Relaxed structures: Cd6S3Se2Te

In Cd6S3Se2Te, every Cd atom was replaced by Zn, Hg or Pb. Each began in the structure of Cd6S3Se2Te, and the atoms and the lattice relaxed within its symmetry.

Cd6S3Se2Te (P3m1), relaxed in r2SCAN (our DFT code):
{"group": "P3m1", "cell": {"a": 4.299, "c": 21.032}, "sites": [["Cd", "1a", 0, 0, 0.1589], ["Cd", "1a", 0, 0, 0.4854], ["Cd", "1a", 0, 0, 0.8466], ["Cd", "1c", "2/3", "1/3", 0.0028], ["Cd", "1c", "2/3", "1/3", 0.3288], ["Cd", "1c", "2/3", "1/3", 0.6777], ["S", "1a", 0, 0, 0.9679], ["S", "1c", "2/3", "1/3", 0.1242], ["S", "1c", "2/3", "1/3", 0.4501], ["Se", "1a", 0, 0, 0.2856], ["Se", "1c", "2/3", "1/3", 0.8034], ["Te", "1a", 0, 0, 0.6204]]}

Cd6S3Se2Te (P3m1), relaxed in PBEsol (our DFT code):
{"group": "P3m1", "cell": {"a": 4.256, "c": 20.879}, "sites": [["Cd", "1a", 0, 0, 0.1589], ["Cd", "1a", 0, 0, 0.4853], ["Cd", "1a", 0, 0, 0.8469], ["Cd", "1c", "2/3", "1/3", 0.0029], ["Cd", "1c", "2/3", "1/3", 0.329], ["Cd", "1c", "2/3", "1/3", 0.6779], ["S", "1a", 0, 0, 0.9678], ["S", "1c", "2/3", "1/3", 0.1241], ["S", "1c", "2/3", "1/3", 0.4502], ["Se", "1a", 0, 0, 0.2855], ["Se", "1c", "2/3", "1/3", 0.8032], ["Te", "1a", 0, 0, 0.62]]}

Cd6S3Se2Te (P3m1), relaxed in r2SCAN+rVV10 (our DFT code):
{"group": "P3m1", "cell": {"a": 4.276, "c": 20.932}, "sites": [["Cd", "1a", 0, 0, 0.1588], ["Cd", "1a", 0, 0, 0.4853], ["Cd", "1a", 0, 0, 0.8468], ["Cd", "1c", "2/3", "1/3", 0.0028], ["Cd", "1c", "2/3", "1/3", 0.3288], ["Cd", "1c", "2/3", "1/3", 0.6779], ["S", "1a", 0, 0, 0.968], ["S", "1c", "2/3", "1/3", 0.1242], ["S", "1c", "2/3", "1/3", 0.4501], ["Se", "1a", 0, 0, 0.2855], ["Se", "1c", "2/3", "1/3", 0.8034], ["Te", "1a", 0, 0, 0.6201]]}

Cd6S3Se2Te (P3m1), relaxed in HISS (our DFT code):
{"group": "P3m1", "cell": {"a": 4.279, "c": 20.956}, "sites": [["Cd", "1a", 0, 0, 0.1591], ["Cd", "1a", 0, 0, 0.4857], ["Cd", "1a", 0, 0, 0.8464], ["Cd", "1c", "2/3", "1/3", 0.0028], ["Cd", "1c", "2/3", "1/3", 0.329], ["Cd", "1c", "2/3", "1/3", 0.6775], ["S", "1a", 0, 0, 0.9676], ["S", "1c", "2/3", "1/3", 0.1241], ["S", "1c", "2/3", "1/3", 0.4501], ["Se", "1a", 0, 0, 0.2857], ["Se", "1c", "2/3", "1/3", 0.8032], ["Te", "1a", 0, 0, 0.6206]]}

Cd6S3Se2Te (P3m1), relaxed in HSE06 (VASP):
{"group": "P3m1", "cell": {"a": 4.306, "c": 21.081}, "sites": [["Cd", "1a", 0, 0, 0.1592], ["Cd", "1a", 0, 0, 0.4858], ["Cd", "1a", 0, 0, 0.8463], ["Cd", "1c", "2/3", "1/3", 0.0028], ["Cd", "1c", "2/3", "1/3", 0.329], ["Cd", "1c", "2/3", "1/3", 0.6774], ["S", "1a", 0, 0, 0.9675], ["S", "1c", "2/3", "1/3", 0.1241], ["S", "1c", "2/3", "1/3", 0.4502], ["Se", "1a", 0, 0, 0.2858], ["Se", "1c", "2/3", "1/3", 0.803], ["Te", "1a", 0, 0, 0.6206]]}

Cd6S3Se2Te (P3m1), relaxed in LDA (CP2K):
{"group": "P3m1", "cell": {"a": 4.231, "c": 20.798}, "sites": [["Cd", "1a", 0, 0, 0.1595], ["Cd", "1a", 0, 0, 0.4858], ["Cd", "1a", 0, 0, 0.8464], ["Cd", "1c", "2/3", "1/3", 0.003], ["Cd", "1c", "2/3", "1/3", 0.3289], ["Cd", "1c", "2/3", "1/3", 0.6779], ["S", "1a", 0, 0, 0.9674], ["S", "1c", "2/3", "1/3", 0.1242], ["S", "1c", "2/3", "1/3", 0.4502], ["Se", "1a", 0, 0, 0.2856], ["Se", "1c", "2/3", "1/3", 0.8028], ["Te", "1a", 0, 0, 0.6201]]}

Zn6S3Se2Te (P3m1), relaxed in r2SCAN (our DFT code):
{"group": "P3m1", "cell": {"a": 3.959, "c": 19.502}, "sites": [["S", "1a", 0, 0, 0.9667], ["S", "1c", "2/3", "1/3", 0.1234], ["S", "1c", "2/3", "1/3", 0.4494], ["Se", "1a", 0, 0, 0.2855], ["Se", "1c", "2/3", "1/3", 0.803], ["Te", "1a", 0, 0, 0.621], ["Zn", "1a", 0, 0, 0.1593], ["Zn", "1a", 0, 0, 0.4856], ["Zn", "1a", 0, 0, 0.8469], ["Zn", "1c", "2/3", "1/3", 0.0032], ["Zn", "1c", "2/3", "1/3", 0.3295], ["Zn", "1c", "2/3", "1/3", 0.6782]]}

Zn6S3Se2Te (P3m1), relaxed in PBEsol (our DFT code):
{"group": "P3m1", "cell": {"a": 3.932, "c": 19.388}, "sites": [["S", "1a", 0, 0, 0.9669], ["S", "1c", "2/3", "1/3", 0.1234], ["S", "1c", "2/3", "1/3", 0.4495], ["Se", "1a", 0, 0, 0.2854], ["Se", "1c", "2/3", "1/3", 0.803], ["Te", "1a", 0, 0, 0.6207], ["Zn", "1a", 0, 0, 0.1591], ["Zn", "1a", 0, 0, 0.4854], ["Zn", "1a", 0, 0, 0.8471], ["Zn", "1c", "2/3", "1/3", 0.0031], ["Zn", "1c", "2/3", "1/3", 0.3297], ["Zn", "1c", "2/3", "1/3", 0.6783]]}

Zn6S3Se2Te (P3m1), relaxed in r2SCAN+rVV10 (our DFT code):
{"group": "P3m1", "cell": {"a": 3.94, "c": 19.428}, "sites": [["S", "1a", 0, 0, 0.9668], ["S", "1c", "2/3", "1/3", 0.1234], ["S", "1c", "2/3", "1/3", 0.4494], ["Se", "1a", 0, 0, 0.2854], ["Se", "1c", "2/3", "1/3", 0.8029], ["Te", "1a", 0, 0, 0.6208], ["Zn", "1a", 0, 0, 0.1593], ["Zn", "1a", 0, 0, 0.4856], ["Zn", "1a", 0, 0, 0.8469], ["Zn", "1c", "2/3", "1/3", 0.0032], ["Zn", "1c", "2/3", "1/3", 0.3296], ["Zn", "1c", "2/3", "1/3", 0.6784]]}

Zn6S3Se2Te (P3m1), relaxed in HISS (our DFT code):
{"group": "P3m1", "cell": {"a": 3.958, "c": 19.494}, "sites": [["S", "1a", 0, 0, 0.9667], ["S", "1c", "2/3", "1/3", 0.1234], ["S", "1c", "2/3", "1/3", 0.4495], ["Se", "1a", 0, 0, 0.2856], ["Se", "1c", "2/3", "1/3", 0.803], ["Te", "1a", 0, 0, 0.6211], ["Zn", "1a", 0, 0, 0.1594], ["Zn", "1a", 0, 0, 0.4856], ["Zn", "1a", 0, 0, 0.8468], ["Zn", "1c", "2/3", "1/3", 0.0032], ["Zn", "1c", "2/3", "1/3", 0.3295], ["Zn", "1c", "2/3", "1/3", 0.6781]]}

Zn6S3Se2Te (P3m1), relaxed in LDA (CP2K):
{"group": "P3m1", "cell": {"a": 3.898, "c": 19.241}, "sites": [["S", "1a", 0, 0, 0.9671], ["S", "1c", "2/3", "1/3", 0.1234], ["S", "1c", "2/3", "1/3", 0.4493], ["Se", "1a", 0, 0, 0.2852], ["Se", "1c", "2/3", "1/3", 0.8031], ["Te", "1a", 0, 0, 0.6205], ["Zn", "1a", 0, 0, 0.159], ["Zn", "1a", 0, 0, 0.4852], ["Zn", "1a", 0, 0, 0.8474], ["Zn", "1c", "2/3", "1/3", 0.0032], ["Zn", "1c", "2/3", "1/3", 0.3296], ["Zn", "1c", "2/3", "1/3", 0.6786]]}

Hg6S3Se2Te (P3m1), relaxed in r2SCAN (our DFT code) (doubtful: two programs disagree under PBEsol):
{"group": "P3m1", "cell": {"a": 4.324, "c": 21.281}, "sites": [["Hg", "1a", 0, 0, 0.1592], ["Hg", "1a", 0, 0, 0.4863], ["Hg", "1a", 0, 0, 0.8465], ["Hg", "1c", "2/3", "1/3", 0.0028], ["Hg", "1c", "2/3", "1/3", 0.3293], ["Hg", "1c", "2/3", "1/3", 0.6779], ["S", "1a", 0, 0, 0.9671], ["S", "1c", "2/3", "1/3", 0.124], ["S", "1c", "2/3", "1/3", 0.4505], ["Se", "1a", 0, 0, 0.2856], ["Se", "1c", "2/3", "1/3", 0.8021], ["Te", "1a", 0, 0, 0.6204]]}

Hg6S3Se2Te (P3m1), relaxed in PBEsol (our DFT code) (doubtful: two programs disagree under PBEsol):
{"group": "P3m1", "cell": {"a": 4.284, "c": 21.102}, "sites": [["Hg", "1a", 0, 0, 0.1591], ["Hg", "1a", 0, 0, 0.4861], ["Hg", "1a", 0, 0, 0.8467], ["Hg", "1c", "2/3", "1/3", 0.0027], ["Hg", "1c", "2/3", "1/3", 0.3295], ["Hg", "1c", "2/3", "1/3", 0.678], ["S", "1a", 0, 0, 0.9672], ["S", "1c", "2/3", "1/3", 0.124], ["S", "1c", "2/3", "1/3", 0.4506], ["Se", "1a", 0, 0, 0.2856], ["Se", "1c", "2/3", "1/3", 0.8021], ["Te", "1a", 0, 0, 0.6202]]}

Hg6S3Se2Te (P3m1), relaxed in r2SCAN+rVV10 (our DFT code):
{"group": "P3m1", "cell": {"a": 4.295, "c": 21.167}, "sites": [["Hg", "1a", 0, 0, 0.1591], ["Hg", "1a", 0, 0, 0.4861], ["Hg", "1a", 0, 0, 0.8468], ["Hg", "1c", "2/3", "1/3", 0.0027], ["Hg", "1c", "2/3", "1/3", 0.3293], ["Hg", "1c", "2/3", "1/3", 0.6782], ["S", "1a", 0, 0, 0.9673], ["S", "1c", "2/3", "1/3", 0.1241], ["S", "1c", "2/3", "1/3", 0.4505], ["Se", "1a", 0, 0, 0.2855], ["Se", "1c", "2/3", "1/3", 0.8022], ["Te", "1a", 0, 0, 0.62]]}

Hg6S3Se2Te (P3m1), relaxed in HISS (our DFT code):
{"group": "P3m1", "cell": {"a": 4.287, "c": 21.122}, "sites": [["Hg", "1a", 0, 0, 0.1595], ["Hg", "1a", 0, 0, 0.4864], ["Hg", "1a", 0, 0, 0.8462], ["Hg", "1c", "2/3", "1/3", 0.0029], ["Hg", "1c", "2/3", "1/3", 0.3293], ["Hg", "1c", "2/3", "1/3", 0.6778], ["S", "1a", 0, 0, 0.9667], ["S", "1c", "2/3", "1/3", 0.1239], ["S", "1c", "2/3", "1/3", 0.4506], ["Se", "1a", 0, 0, 0.2859], ["Se", "1c", "2/3", "1/3", 0.8019], ["Te", "1a", 0, 0, 0.6206]]}

Hg6S3Se2Te (P3m1), relaxed in LDA (CP2K):
{"group": "P3m1", "cell": {"a": 4.25, "c": 20.96}, "sites": [["Hg", "1a", 0, 0, 0.1591], ["Hg", "1a", 0, 0, 0.4857], ["Hg", "1a", 0, 0, 0.8469], ["Hg", "1c", "2/3", "1/3", 0.0028], ["Hg", "1c", "2/3", "1/3", 0.3292], ["Hg", "1c", "2/3", "1/3", 0.6785], ["S", "1a", 0, 0, 0.9674], ["S", "1c", "2/3", "1/3", 0.1241], ["S", "1c", "2/3", "1/3", 0.4504], ["Se", "1a", 0, 0, 0.2853], ["Se", "1c", "2/3", "1/3", 0.8024], ["Te", "1a", 0, 0, 0.6198]]}

Pb6S3Se2Te (P3m1), relaxed in PBEsol (our DFT code):
{"group": "P3m1", "cell": {"a": 5.133, "c": 18.039}, "sites": [["Pb", "1a", 0, 0, 0.1426], ["Pb", "1a", 0, 0, 0.4736], ["Pb", "1a", 0, 0, 0.8243], ["Pb", "1c", "2/3", "1/3", 0.3091], ["Pb", "1c", "2/3", "1/3", 0.6371], ["Pb", "1c", "2/3", "1/3", 0.983], ["S", "1a", 0, 0, 0.9844], ["S", "1c", "2/3", "1/3", 0.1468], ["S", "1c", "2/3", "1/3", 0.4756], ["Se", "1a", 0, 0, 0.3092], ["Se", "1c", "2/3", "1/3", 0.8163], ["Te", "1a", 0, 0, 0.6497]]}

Pb6S3Se2Te (P3m1), relaxed in r2SCAN+rVV10 (our DFT code):
{"group": "P3m1", "cell": {"a": 5.15, "c": 18.216}, "sites": [["Pb", "1a", 0, 0, 0.1424], ["Pb", "1a", 0, 0, 0.473], ["Pb", "1a", 0, 0, 0.8242], ["Pb", "1c", "2/3", "1/3", 0.3074], ["Pb", "1c", "2/3", "1/3", 0.6345], ["Pb", "1c", "2/3", "1/3", 0.9824], ["S", "1a", 0, 0, 0.9852], ["S", "1c", "2/3", "1/3", 0.148], ["S", "1c", "2/3", "1/3", 0.4759], ["Se", "1a", 0, 0, 0.31], ["Se", "1c", "2/3", "1/3", 0.8184], ["Te", "1a", 0, 0, 0.6505]]}

Pb6S3Se2Te (P3m1), relaxed in HISS (our DFT code):
{"group": "P3m1", "cell": {"a": 5.116, "c": 18.903}, "sites": [["Pb", "1a", 0, 0, 0.1387], ["Pb", "1a", 0, 0, 0.4647], ["Pb", "1a", 0, 0, 0.8239], ["Pb", "1c", "2/3", "1/3", 0.2998], ["Pb", "1c", "2/3", "1/3", 0.6191], ["Pb", "1c", "2/3", "1/3", 0.9835], ["S", "1a", 0, 0, 0.9929], ["S", "1c", "2/3", "1/3", 0.1523], ["S", "1c", "2/3", "1/3", 0.4717], ["Se", "1a", 0, 0, 0.3138], ["Se", "1c", "2/3", "1/3", 0.8322], ["Te", "1a", 0, 0, 0.6591]]}

Pb6S3Se2Te (P3m1), relaxed in HSE06 (VASP):
{"group": "P3m1", "cell": {"a": 5.129, "c": 18.996}, "sites": [["Pb", "1a", 0, 0, 0.1389], ["Pb", "1a", 0, 0, 0.4647], ["Pb", "1a", 0, 0, 0.8248], ["Pb", "1c", "2/3", "1/3", 0.3], ["Pb", "1c", "2/3", "1/3", 0.6184], ["Pb", "1c", "2/3", "1/3", 0.9841], ["S", "1a", 0, 0, 0.9927], ["S", "1c", "2/3", "1/3", 0.1522], ["S", "1c", "2/3", "1/3", 0.4709], ["Se", "1a", 0, 0, 0.3134], ["Se", "1c", "2/3", "1/3", 0.8325], ["Te", "1a", 0, 0, 0.6593]]}

Pb6S3Se2Te (P3m1), relaxed in LDA (CP2K):
{"group": "P3m1", "cell": {"a": 5.054, "c": 17.772}, "sites": [["Pb", "1a", 0, 0, 0.1425], ["Pb", "1a", 0, 0, 0.4731], ["Pb", "1a", 0, 0, 0.8242], ["Pb", "1c", "2/3", "1/3", 0.308], ["Pb", "1c", "2/3", "1/3", 0.6356], ["Pb", "1c", "2/3", "1/3", 0.9823], ["S", "1a", 0, 0, 0.985], ["S", "1c", "2/3", "1/3", 0.1477], ["S", "1c", "2/3", "1/3", 0.476], ["Se", "1a", 0, 0, 0.3097], ["Se", "1c", "2/3", "1/3", 0.8172], ["Te", "1a", 0, 0, 0.6504]]}

Hg6S3Se2Te (P3m1), held on the lattice of Cd6S3Se2Te, relaxed in r2SCAN (our DFT code):
{"group": "P3m1", "cell": {"a": 4.3, "c": 21.034}, "sites": [["Hg", "1a", 0, 0, 0.1587], ["Hg", "1a", 0, 0, 0.4858], ["Hg", "1a", 0, 0, 0.8465], ["Hg", "1c", "2/3", "1/3", 0.0025], ["Hg", "1c", "2/3", "1/3", 0.329], ["Hg", "1c", "2/3", "1/3", 0.6778], ["S", "1a", 0, 0, 0.9677], ["S", "1c", "2/3", "1/3", 0.1244], ["S", "1c", "2/3", "1/3", 0.4507], ["Se", "1a", 0, 0, 0.2857], ["Se", "1c", "2/3", "1/3", 0.8026], ["Te", "1a", 0, 0, 0.6203]]}

Hg6S3Se2Te (P3m1), held on the lattice of Cd6S3Se2Te, relaxed in PBEsol (our DFT code):
{"group": "P3m1", "cell": {"a": 4.256, "c": 20.879}, "sites": [["Hg", "1a", 0, 0, 0.1587], ["Hg", "1a", 0, 0, 0.4857], ["Hg", "1a", 0, 0, 0.8468], ["Hg", "1c", "2/3", "1/3", 0.0025], ["Hg", "1c", "2/3", "1/3", 0.3293], ["Hg", "1c", "2/3", "1/3", 0.678], ["S", "1a", 0, 0, 0.9677], ["S", "1c", "2/3", "1/3", 0.1243], ["S", "1c", "2/3", "1/3", 0.4508], ["Se", "1a", 0, 0, 0.2856], ["Se", "1c", "2/3", "1/3", 0.8024], ["Te", "1a", 0, 0, 0.6199]]}

Hg6S3Se2Te (P3m1), held on the lattice of Cd6S3Se2Te, relaxed in r2SCAN+rVV10 (our DFT code):
{"group": "P3m1", "cell": {"a": 4.276, "c": 20.932}, "sites": [["Hg", "1a", 0, 0, 0.1586], ["Hg", "1a", 0, 0, 0.4855], ["Hg", "1a", 0, 0, 0.8467], ["Hg", "1c", "2/3", "1/3", 0.0024], ["Hg", "1c", "2/3", "1/3", 0.329], ["Hg", "1c", "2/3", "1/3", 0.6781], ["S", "1a", 0, 0, 0.9679], ["S", "1c", "2/3", "1/3", 0.1245], ["S", "1c", "2/3", "1/3", 0.4508], ["Se", "1a", 0, 0, 0.2856], ["Se", "1c", "2/3", "1/3", 0.8027], ["Te", "1a", 0, 0, 0.62]]}

Hg6S3Se2Te (P3m1), held on the lattice of Cd6S3Se2Te, relaxed in HISS (our DFT code):
{"group": "P3m1", "cell": {"a": 4.279, "c": 20.956}, "sites": [["Hg", "1a", 0, 0, 0.1592], ["Hg", "1a", 0, 0, 0.4861], ["Hg", "1a", 0, 0, 0.8461], ["Hg", "1c", "2/3", "1/3", 0.0026], ["Hg", "1c", "2/3", "1/3", 0.3291], ["Hg", "1c", "2/3", "1/3", 0.6776], ["S", "1a", 0, 0, 0.9671], ["S", "1c", "2/3", "1/3", 0.1243], ["S", "1c", "2/3", "1/3", 0.4508], ["Se", "1a", 0, 0, 0.286], ["Se", "1c", "2/3", "1/3", 0.8022], ["Te", "1a", 0, 0, 0.6206]]}

Hg6S3Se2Te (P3m1), held on the lattice of Cd6S3Se2Te, relaxed in HSE06 (VASP):
{"group": "P3m1", "cell": {"a": 4.306, "c": 21.082}, "sites": [["Hg", "1a", 0, 0, 0.1593], ["Hg", "1a", 0, 0, 0.4863], ["Hg", "1a", 0, 0, 0.846], ["Hg", "1c", "2/3", "1/3", 0.0026], ["Hg", "1c", "2/3", "1/3", 0.3291], ["Hg", "1c", "2/3", "1/3", 0.6774], ["S", "1a", 0, 0, 0.9671], ["S", "1c", "2/3", "1/3", 0.1243], ["S", "1c", "2/3", "1/3", 0.4509], ["Se", "1a", 0, 0, 0.2861], ["Se", "1c", "2/3", "1/3", 0.8021], ["Te", "1a", 0, 0, 0.6206]]}

Hg6S3Se2Te (P3m1), held on the lattice of Cd6S3Se2Te, relaxed in LDA (CP2K):
{"group": "P3m1", "cell": {"a": 4.232, "c": 20.801}, "sites": [["Hg", "1a", 0, 0, 0.1588], ["Hg", "1a", 0, 0, 0.4854], ["Hg", "1a", 0, 0, 0.847], ["Hg", "1c", "2/3", "1/3", 0.0027], ["Hg", "1c", "2/3", "1/3", 0.3291], ["Hg", "1c", "2/3", "1/3", 0.6785], ["S", "1a", 0, 0, 0.9678], ["S", "1c", "2/3", "1/3", 0.1244], ["S", "1c", "2/3", "1/3", 0.4505], ["Se", "1a", 0, 0, 0.2853], ["Se", "1c", "2/3", "1/3", 0.8027], ["Te", "1a", 0, 0, 0.6197]]}
